Relaxed structures: Sr2TiRuO6

In Sr2TiRuO6, one Ru atom in 4 was replaced by Al, V or Bi. All runs used one cell of 40 atoms, in which the atoms and the lattice relaxed.

Al substituting for Ru in Sr2TiRuO6 (Fm-3m), 1 in 4, spin-polarized, relaxed in r2SCAN:
{"group": "Pm-3m", "cell": {"a": 7.797}, "sites": [["Al", "1b", 0.5, 0.5, 0.5], ["O", "6e", 0, 0, 0.2492], ["O", "6f", 0.2509, 0.5, 0.5], ["O", "12h", 0, 0.2501, 0.5], ["Ru", "3d", 0, 0, 0.5], ["Sr", "8g", 0.2546, 0.2546, 0.2546], ["Ti", "1a", 0, 0, 0], ["Ti", "3c", 0, 0.5, 0.5]]}

Al substituting for Ru in Sr2TiRuO6 (Fm-3m), 1 in 4, spin-polarized, relaxed in PBEsol:
{"group": "Pm-3m", "cell": {"a": 7.762}, "sites": [["Al", "1b", 0.5, 0.5, 0.5], ["O", "6e", 0, 0, 0.2494], ["O", "6f", 0.2511, 0.5, 0.5], ["O", "12h", 0, 0.2501, 0.5], ["Ru", "3d", 0, 0, 0.5], ["Sr", "8g", 0.2548, 0.2548, 0.2548], ["Ti", "1a", 0, 0, 0], ["Ti", "3c", 0, 0.5, 0.5]]}

V substituting for Ru in Sr2TiRuO6 (Fm-3m), 1 in 4, spin-polarized, relaxed in r2SCAN:
{"group": "Pm-3m", "cell": {"a": 7.807}, "sites": [["O", "6e", 0, 0, 0.2491], ["O", "6f", 0.2567, 0.5, 0.5], ["O", "12h", 0, 0.2533, 0.5], ["Ru", "3d", 0, 0, 0.5], ["Sr", "8g", 0.2508, 0.2508, 0.2508], ["Ti", "1a", 0, 0, 0], ["Ti", "3c", 0, 0.5, 0.5], ["V", "1b", 0.5, 0.5, 0.5]]}

V substituting for Ru in Sr2TiRuO6 (Fm-3m), 1 in 4, spin-polarized, relaxed in PBEsol:
{"group": "Pm-3m", "cell": {"a": 7.767}, "sites": [["O", "6e", 0, 0, 0.2492], ["O", "6f", 0.2566, 0.5, 0.5], ["O", "12h", 0, 0.2528, 0.5], ["Ru", "3d", 0, 0, 0.5], ["Sr", "8g", 0.2508, 0.2508, 0.2508], ["Ti", "1a", 0, 0, 0], ["Ti", "3c", 0, 0.5, 0.5], ["V", "1b", 0.5, 0.5, 0.5]]}

V substituting for Ru in Sr2TiRuO6 (Fm-3m), 1 in 4, spin-polarized, relaxed in HSE06:
{"group": "Pm-3m", "cell": {"a": 7.784}, "sites": [["O", "6e", 0, 0, 0.2498], ["O", "6f", 0.2599, 0.5, 0.5], ["O", "12h", 0, 0.2553, 0.5], ["Ru", "3d", 0, 0, 0.5], ["Sr", "8g", 0.2511, 0.2511, 0.2511], ["Ti", "1a", 0, 0, 0], ["Ti", "3c", 0, 0.5, 0.5], ["V", "1b", 0.5, 0.5, 0.5]]}

Bi substituting for Ru in Sr2TiRuO6 (Fm-3m), 1 in 4, spin-polarized, relaxed in r2SCAN:
40
Lattice="0.0085 7.9506 -0.0232 0.0052 -0.0231 7.9667 7.9526 0.0085 0.0052" pbc="T T T"
O 0.041 1.972 -0.003
O 1.997 7.936 0.029
Ru 4.007 7.948 -0.002
O 5.953 3.94 0.251
O 4.031 6.064 0.35
O 3.517 3.815 1.762
O 0.316 3.981 1.851
Sr 1.956 5.959 1.884
Sr 6.09 6.034 1.89
O 4.057 0.351 2.038
Sr 1.885 1.947 1.99
Sr 6.082 1.996 1.95
O 7.936 7.93 1.95
O 6.179 4.141 3.452
O 3.562 6.159 3.777
Ti 4.064 -0.002 3.912
O 7.632 1.932 3.949
Ru 0.02 -0.01 3.984
O 1.911 0.267 3.961
Bi 3.992 3.969 3.964
O 0.255 5.92 4.01
O 5.971 7.635 3.986
Ti 7.936 4.009 4.072
O 1.79 3.58 4.178
O 4.16 1.772 4.455
O 7.588 3.957 5.941
O 0.038 0.004 5.997
Sr 2.012 1.856 6
Sr 2.043 5.99 5.954
O 3.97 7.649 6.05
Sr 6.055 1.87 6.054
Sr 6.043 6.052 6.058
O 4.172 4.424 6.162
O 1.931 3.992 7.554
O 3.997 1.986 7.696
O 6.009 0.017 7.949
Ti 4.048 3.887 7.948
Ru 0.04 3.951 7.933
O 7.945 5.964 7.914
Ti 0.044 -0.021 7.964

Bi substituting for Ru in Sr2TiRuO6 (Fm-3m), 1 in 4, spin-polarized, relaxed in PBEsol:
40
Lattice="0.0105 7.9013 -0.0246 0.0074 -0.0246 7.9138 7.9052 0.0105 0.0074" pbc="T T T"
Ti 0.04 0.001 0
Ru 3.975 0.007 0.023
O 0.043 1.96 0.002
O 1.993 7.885 0.029
O 5.927 3.917 0.254
O 4.007 6.007 0.356
O 3.479 3.768 1.758
Sr 6.041 1.986 1.932
O 0.326 3.949 1.867
Sr 1.94 5.913 1.852
Sr 6.049 6.012 1.867
O 7.893 7.88 1.945
O 4.036 0.356 2.015
Sr 1.866 1.924 1.978
O 6.135 4.126 3.407
O 3.512 6.114 3.737
Ti 4.02 -0.003 3.899
O 1.922 0.286 3.942
O 7.573 1.913 3.923
Bi 3.972 3.943 3.938
Ru 0.025 7.887 3.934
Ti 7.895 3.984 4.021
O 0.269 5.895 3.98
O 5.935 7.569 3.958
O 1.784 3.528 4.172
O 4.166 1.769 4.448
O 7.543 3.939 5.898
Sr 2.033 5.95 5.914
O 0.044 0.003 5.952
Sr 2.008 1.836 5.974
Sr 6.034 1.868 6.03
Sr 6.022 6.024 6.019
O 3.946 7.591 6.001
O 4.162 4.425 6.112
O 1.931 3.972 7.503
O 3.979 1.976 7.634
O 5.974 0.017 7.897
Ru 0.037 3.925 7.877
Ti 4.016 3.885 7.895
O 7.9 5.928 7.866

Bi substituting for Ru in Sr2TiRuO6 (Fm-3m), 1 in 4, spin-polarized, relaxed in HSE06:
40
Lattice="0.0032 7.9375 -0.0253 -0.0019 -0.0253 7.9637 7.9594 0.0032 -0.002" pbc="T T T"
Ru 4.01 0.001 0.007
O 0.024 2.005 -0.003
Ti 4.11 3.945 -0.001
O 1.96 7.922 0.037
O 5.984 3.942 0.272
O 4.034 5.987 0.357
O 3.486 3.78 1.747
O 0.335 3.994 1.791
Sr 6.104 1.986 1.935
Sr 1.981 5.957 1.889
Sr 6.116 6.022 1.874
O 7.931 7.908 1.918
O 4.056 0.329 2.023
Sr 1.869 1.942 1.998
O 6.187 4.137 3.432
O 3.583 6.163 3.803
Ti 4.107 -0.005 3.858
O 7.647 1.963 3.912
Bi 3.986 3.955 3.946
Ru 0.03 -0.013 3.981
O 1.871 0.243 3.963
O 0.228 5.884 4.029
O 5.967 7.649 3.982
Ti 7.916 3.974 4.104
O 1.779 3.619 4.203
O 4.122 1.738 4.436
O 7.532 3.924 5.947
Sr 2.038 5.977 5.928
O 0.027 0.012 6.022
Sr 6.037 1.835 6.041
Sr 2.039 1.854 6.004
Sr 6.031 6.03 6.049
O 3.967 7.642 6.104
O 4.152 4.379 6.161
O 1.845 3.98 7.505
O 4.012 2.023 7.689
O 6.032 0 7.948
Ru 0.042 3.943 7.921
O 7.927 5.915 7.876
Ti 0.049 7.908 7.926
